Computed properties of Mn3CoNi4 (I4/mmm)

This crystal was derived from Mn3PtNi4 (Fmmm; itself made from NiMn by substitution) by replacing Pt by Co.

Structure relaxed by PBEsol in the program GPAW. Also run on that structure: r2SCAN (VASP). Relaxed separately: the machine-learned potential SevenNet-0.

Computing times, on virtual CPUs of a shared Intel Xeon server
Method | k-points | One run
PBEsol (GPAW) | 10×10×10 | 20 min on 8 CPUs
r2SCAN (VASP) | 10×10×10 | not given
SevenNet-0 | n/a | under 1 s on 1 CPU
PBEsol+DMFT (w2dynamics) | 12×12×12 | not given
One run is the wall time to compute the 8-atom cell from scratch, at fixed geometry with those k-points, plus any analysis of its bands, orbitals and charges, which differs between methods. DMFT's k-points and times are for primitive cells, which can have fewer atoms, and one run covers its bands and all the iterations of its loop.

The formation energy's elemental references include antiferromagnetic fcc Mn. The density of states is a broadened average over interpolated bands, and can be 20% or more from the value at the Fermi level itself. The spins were started parallel, and another order may lie lower.

The crystal is tetragonal, I4/mmm (No. 139), with a = 3.435 Å, c = 14.297 Å. Its sites are Mn 4e (0, 0, 0.2502), 2a (0, 0, 0); Ni 8g (0, 1/2, 0.1273); Co 2b (0, 0, 1/2).

Property | Method and value
Formation energy (eV/atom) | PBEsol gives 0.010, SevenNet-0 gives −0.012
Spin moment per atom (μB) | PBEsol gives 0.82, r2SCAN gives 1.80
Volume per atom (Å³) | PBEsol gives 10.54, SevenNet-0 gives 11.82
Bulk modulus (GPa) | SevenNet-0 gives 122
Density of states at E_F (states/eV per atom) | PBEsol gives 1.32, r2SCAN gives 0.67

It has no band gap in PBEsol, and the states at the Fermi level are mainly Mn d and Ni d. Dynamical mean-field theory (PBEsol+DMFT in w2dynamics; U = 7.3 eV and J = 0.88 eV on Co d; U = 6 eV and J = 0.76 eV on Mn d; U = 8.5 eV and J = 0.93 eV on Ni d) describes the paramagnet at 600 K. Such results depend on U and J. The paramagnet is a bad metal, in which d electrons of Mn scatter too strongly to form quasiparticles, so it has no mass enhancement. It has unscreened d moments of up to 3.0 μB.

At 0 K, SevenNet-0 finds no imaginary vibration in a supercell of 16 atoms.